Relaxed structures: Y2Cu3Si

In Y2Cu3Si, one Si atom in 4 was replaced by Al or In. All runs used one cell of 24 atoms, in which the atoms and the lattice relaxed.

Y2Cu3Si (Pmm2), relaxed in r2SCAN (our DFT code):
{"group": "Pmm2", "cell": {"a": 3.677, "b": 4.106, "c": 7.301}, "sites": [["Cu", "1c", 0.5, 0, 0.3267], ["Cu", "1c", 0.5, 0, 0.6633], ["Cu", "1d", 0.5, 0.5, 0.8433], ["Si", "1d", 0.5, 0.5, 0.1706], ["Y", "1a", 0, 0, 0.9987], ["Y", "1b", 0, 0.5, 0.5025]]}

Y2Cu3Si (Pmm2), relaxed in PBEsol (our DFT code):
{"group": "Pmm2", "cell": {"a": 3.56, "b": 4.099, "c": 7.303}, "sites": [["Cu", "1c", 0.5, 0, 0.3274], ["Cu", "1c", 0.5, 0, 0.6632], ["Cu", "1d", 0.5, 0.5, 0.8431], ["Si", "1d", 0.5, 0.5, 0.1705], ["Y", "1a", 0, 0, 0.9969], ["Y", "1b", 0, 0.5, 0.504]]}

Y2Cu3Si (Pmm2), relaxed in r2SCAN+SOC (our DFT code):
{"group": "Pmm2", "cell": {"a": 3.677, "b": 4.106, "c": 7.301}, "sites": [["Cu", "1c", 0.5, 0, 0.3267], ["Cu", "1c", 0.5, 0, 0.6633], ["Cu", "1d", 0.5, 0.5, 0.8433], ["Si", "1d", 0.5, 0.5, 0.1706], ["Y", "1a", 0, 0, 0.9987], ["Y", "1b", 0, 0.5, 0.5025]]}

Y2Cu3Si (Pmm2), relaxed in HSE06 (our DFT code):
{"group": "Pmm2", "cell": {"a": 3.581, "b": 4.151, "c": 7.506}, "sites": [["Cu", "1c", 0.5, 0, 0.327], ["Cu", "1c", 0.5, 0, 0.6622], ["Cu", "1d", 0.5, 0.5, 0.8447], ["Si", "1d", 0.5, 0.5, 0.17], ["Y", "1a", 0, 0, 0.0008], ["Y", "1b", 0, 0.5, 0.5005]]}

Al substituting for Si in Y2Cu3Si (Pmm2), 1 in 4, relaxed in r2SCAN (our DFT code):
{"group": "Fmm2", "cell": {"a": 8.315, "b": 14.598, "c": 14.642}, "sites": [["Al", "4a", 0, 0, 0.5399], ["Cu", "4a", 0, 0, 0.2036], ["Cu", "4a", 0, 0, 0.7075], ["Cu", "8b", 0.25, 0.25, 0.2933], ["Cu", "8b", 0.25, 0.25, 0.4624], ["Cu", "8c", 0, 0.2435, 0.7036], ["Cu", "8d", 0.2452, 0, 0.9599], ["Cu", "8d", 0.2495, 0, 0.7927], ["Si", "4a", 0, 0, 0.039], ["Si", "8c", 0, 0.2344, 0.5398], ["Y", "8c", 0, 0.1251, 0.368], ["Y", "8c", 0, 0.1267, 0.8765], ["Y", "16e", 0.2388, 0.1257, 0.1269]]}

Al substituting for Si in Y2Cu3Si (Pmm2), 1 in 4, relaxed in PBEsol (our DFT code):
{"group": "Fmm2", "cell": {"a": 8.276, "b": 14.295, "c": 14.578}, "sites": [["Al", "4a", 0, 0, 0.29], ["Cu", "4a", 0, 0, 0.4576], ["Cu", "4a", 0, 0, 0.9538], ["Cu", "8b", 0.25, 0.25, 0.0434], ["Cu", "8b", 0.25, 0.25, 0.2122], ["Cu", "8c", 0, 0.2428, 0.4536], ["Cu", "8d", 0.2451, 0, 0.7097], ["Cu", "8d", 0.2497, 0, 0.5427], ["Si", "4a", 0, 0, 0.7891], ["Si", "8c", 0, 0.2342, 0.2896], ["Y", "8c", 0, 0.1252, 0.1179], ["Y", "8c", 0, 0.1267, 0.6263], ["Y", "16e", 0.2387, 0.1259, 0.8772]]}

Al substituting for Si in Y2Cu3Si (Pmm2), 1 in 4, relaxed in GAM (VASP) (doubtful: it relaxed to a cell whose proportions differ from the given one's by over 8%):
{"group": "Fmm2", "cell": {"a": 8.608, "b": 13.446, "c": 15.358}, "sites": [["Al", "4a", 0, 0, 0.2911], ["Cu", "4a", 0, 0, 0.4554], ["Cu", "4a", 0, 0, 0.9525], ["Cu", "8b", 0.25, 0.25, 0.0432], ["Cu", "8b", 0.25, 0.25, 0.2138], ["Cu", "8c", 0, 0.2324, 0.4509], ["Cu", "8d", 0.2449, 0, 0.7114], ["Cu", "8d", 0.2477, 0, 0.5428], ["Si", "4a", 0, 0, 0.7889], ["Si", "8c", 0, 0.2326, 0.29], ["Y", "8c", 0, 0.1258, 0.1221], ["Y", "8c", 0, 0.1265, 0.632], ["Y", "16e", 0.235, 0.1264, 0.8723]]}

Al substituting for Si in Y2Cu3Si (Pmm2), 1 in 4, relaxed in r2SCAN+SOC (our DFT code):
{"group": "Fmm2", "cell": {"a": 8.317, "b": 14.599, "c": 14.64}, "sites": [["Al", "4a", 0, 0, 0.5399], ["Cu", "4a", 0, 0, 0.2036], ["Cu", "4a", 0, 0, 0.7075], ["Cu", "8b", 0.25, 0.25, 0.2933], ["Cu", "8b", 0.25, 0.25, 0.4624], ["Cu", "8c", 0, 0.2435, 0.7036], ["Cu", "8d", 0.2452, 0, 0.9599], ["Cu", "8d", 0.2495, 0, 0.7927], ["Si", "4a", 0, 0, 0.0389], ["Si", "8c", 0, 0.2345, 0.5398], ["Y", "8c", 0, 0.1251, 0.3681], ["Y", "8c", 0, 0.1267, 0.8765], ["Y", "16e", 0.2388, 0.1257, 0.1269]]}

Al substituting for Si in Y2Cu3Si (Pmm2), 1 in 4, relaxed in HSE06 (our DFT code):
{"group": "Fmm2", "cell": {"a": 8.39, "b": 14.436, "c": 14.936}, "sites": [["Al", "4a", 0, 0, 0.2901], ["Cu", "4a", 0, 0, 0.4561], ["Cu", "4a", 0, 0, 0.9533], ["Cu", "8b", 0.25, 0.25, 0.0439], ["Cu", "8b", 0.25, 0.25, 0.2125], ["Cu", "8c", 0, 0.2414, 0.4526], ["Cu", "8d", 0.2457, 0, 0.7105], ["Cu", "8d", 0.2492, 0, 0.5433], ["Si", "4a", 0, 0, 0.7889], ["Si", "8c", 0, 0.2305, 0.29], ["Y", "8c", 0, 0.1253, 0.1189], ["Y", "8c", 0, 0.1268, 0.6289], ["Y", "16e", 0.2368, 0.1259, 0.8751]]}

In substituting for Si in Y2Cu3Si (Pmm2), 1 in 4, relaxed in r2SCAN (our DFT code):
{"group": "Fmm2", "cell": {"a": 8.38, "b": 14.651, "c": 14.695}, "sites": [["Cu", "4a", 0, 0, 0.2036], ["Cu", "4a", 0, 0, 0.7154], ["Cu", "8b", 0.25, 0.25, 0.2931], ["Cu", "8b", 0.25, 0.25, 0.4624], ["Cu", "8c", 0, 0.2421, 0.7035], ["Cu", "8d", 0.2356, 0, 0.9565], ["Cu", "8d", 0.2475, 0, 0.2921], ["In", "4a", 0, 0, 0.5408], ["Si", "4a", 0, 0, 0.0401], ["Si", "8c", 0, 0.2344, 0.5397], ["Y", "8c", 0, 0.1267, 0.3657], ["Y", "8c", 0, 0.1272, 0.8767], ["Y", "16e", 0.2347, 0.1269, 0.1276]]}

In substituting for Si in Y2Cu3Si (Pmm2), 1 in 4, relaxed in PBEsol (our DFT code):
{"group": "Fmm2", "cell": {"a": 8.338, "b": 14.338, "c": 14.633}, "sites": [["Cu", "4a", 0, 0, 0.465], ["Cu", "4a", 0, 0, 0.9537], ["Cu", "8b", 0.25, 0.25, 0.0432], ["Cu", "8b", 0.25, 0.25, 0.2122], ["Cu", "8c", 0, 0.2414, 0.4535], ["Cu", "8d", 0.2359, 0, 0.7065], ["Cu", "8d", 0.2473, 0, 0.042], ["In", "4a", 0, 0, 0.2908], ["Si", "4a", 0, 0, 0.7903], ["Si", "8c", 0, 0.2348, 0.2895], ["Y", "8c", 0, 0.1266, 0.1157], ["Y", "8c", 0, 0.1272, 0.6265], ["Y", "16e", 0.2353, 0.1269, 0.8779]]}

In substituting for Si in Y2Cu3Si (Pmm2), 1 in 4, relaxed in GAM (VASP) (doubtful: it relaxed to a cell whose proportions differ from the given one's by over 8%):
{"group": "Fmm2", "cell": {"a": 8.709, "b": 13.532, "c": 15.399}, "sites": [["Cu", "4a", 0, 0, 0.4637], ["Cu", "4a", 0, 0, 0.9527], ["Cu", "8b", 0.25, 0.25, 0.0427], ["Cu", "8b", 0.25, 0.25, 0.2139], ["Cu", "8c", 0, 0.2256, 0.4503], ["Cu", "8d", 0.2373, 0, 0.7093], ["Cu", "8d", 0.2497, 0, 0.0424], ["In", "4a", 0, 0, 0.2927], ["Si", "4a", 0, 0, 0.7891], ["Si", "8c", 0, 0.2359, 0.2894], ["Y", "8c", 0, 0.1269, 0.6325], ["Y", "8c", 0, 0.1278, 0.118], ["Y", "16e", 0.2275, 0.1279, 0.8736]]}

In substituting for Si in Y2Cu3Si (Pmm2), 1 in 4, relaxed in r2SCAN+SOC (our DFT code):
{"group": "Fmm2", "cell": {"a": 8.379, "b": 14.654, "c": 14.694}, "sites": [["Cu", "4a", 0, 0, 0.2036], ["Cu", "4a", 0, 0, 0.7154], ["Cu", "8b", 0.25, 0.25, 0.2931], ["Cu", "8b", 0.25, 0.25, 0.4624], ["Cu", "8c", 0, 0.2421, 0.7035], ["Cu", "8d", 0.2357, 0, 0.9565], ["Cu", "8d", 0.2476, 0, 0.2921], ["In", "4a", 0, 0, 0.5408], ["Si", "4a", 0, 0, 0.0401], ["Si", "8c", 0, 0.2346, 0.5397], ["Y", "8c", 0, 0.1267, 0.3658], ["Y", "8c", 0, 0.1272, 0.8767], ["Y", "16e", 0.2348, 0.1269, 0.1276]]}

In substituting for Si in Y2Cu3Si (Pmm2), 1 in 4, relaxed in HSE06 (our DFT code):
{"group": "Fmm2", "cell": {"a": 8.458, "b": 14.502, "c": 14.977}, "sites": [["Cu", "4a", 0, 0, 0.4642], ["Cu", "4a", 0, 0, 0.9532], ["Cu", "8b", 0.25, 0.25, 0.0435], ["Cu", "8b", 0.25, 0.25, 0.2124], ["Cu", "8c", 0, 0.2398, 0.4525], ["Cu", "8d", 0.2369, 0, 0.7074], ["Cu", "8d", 0.2476, 0, 0.0427], ["In", "4a", 0, 0, 0.2913], ["Si", "4a", 0, 0, 0.7899], ["Si", "8c", 0, 0.2312, 0.2899], ["Y", "8c", 0, 0.1269, 0.1167], ["Y", "8c", 0, 0.1271, 0.6292], ["Y", "16e", 0.2325, 0.127, 0.8756]]}
